Relaxed structures: TaMnNi14

One point defect at a time was put into TaMnNi14: Ni vacancy (site 2 of 5); N interstitial. The perfect cell has 32 atoms. Its lattice was held, and the atoms relaxed.

TaMnNi14 (P4/mmm), spin-polarized, relaxed in PBEsol:
{"group": "P4/mmm", "cell": {"a": 4.98, "c": 7.003}, "sites": [["Mn", "1c", 0.5, 0.5, 0], ["Ni", "1b", 0, 0, 0.5], ["Ni", "1d", 0.5, 0.5, 0.5], ["Ni", "2e", 0, 0.5, 0.5], ["Ni", "2f", 0, 0.5, 0], ["Ni", "8r", 0.2527, 0.2527, 0.2551], ["Ta", "1a", 0, 0, 0]]}

A neutral Ni vacancy (site 2 of 5) in TaMnNi14 (P4/mmm), 32-atom cell, spin-polarized, relaxed in PBEsol:
{"group": "I4/mmm", "cell": {"a": 7.042, "c": 14.006}, "sites": [["Mn", "4e", 0, 0, 0.2519], ["Ni", "2a", 0, 0, 0], ["Ni", "4c", 0, 0.5, 0], ["Ni", "8f", 0.25, 0.25, 0.25], ["Ni", "8h", 0.2475, 0.2475, 0], ["Ni", "16n", 0, 0.2445, 0.3806], ["Ni", "16n", 0, 0.2474, 0.123], ["Ta", "4d", 0, 0.5, 0.25]]}

A neutral N interstitial in TaMnNi14 (P4/mmm), 32-atom cell, spin-polarized, relaxed in PBEsol:
{"group": "Imm2", "cell": {"a": 7.042, "b": 14.006, "c": 7.042}, "sites": [["Mn", "2a", 0, 0, 0.4973], ["Mn", "2b", 0, 0.5, 0.5235], ["N", "2b", 0, 0.5, 0.2706], ["Ni", "4c", 0.2386, 0, 0.7471], ["Ni", "4c", 0.2444, 0, 0.2496], ["Ni", "4d", 0, 0.128, 0.7455], ["Ni", "4d", 0, 0.1283, 0.2519], ["Ni", "4d", 0, 0.2493, 0.4987], ["Ni", "4d", 0, 0.2498, 0.9997], ["Ni", "4d", 0, 0.3681, 0.2538], ["Ni", "4d", 0, 0.3696, 0.7457], ["Ni", "8e", 0.2462, 0.1284, 0.4956], ["Ni", "8e", 0.2488, 0.2492, 0.7494], ["Ni", "8e", 0.2495, 0.1287, 0.0034], ["Ta", "2a", 0, 0, 0.0004], ["Ta", "2b", 0, 0.5, 0.9802]]}
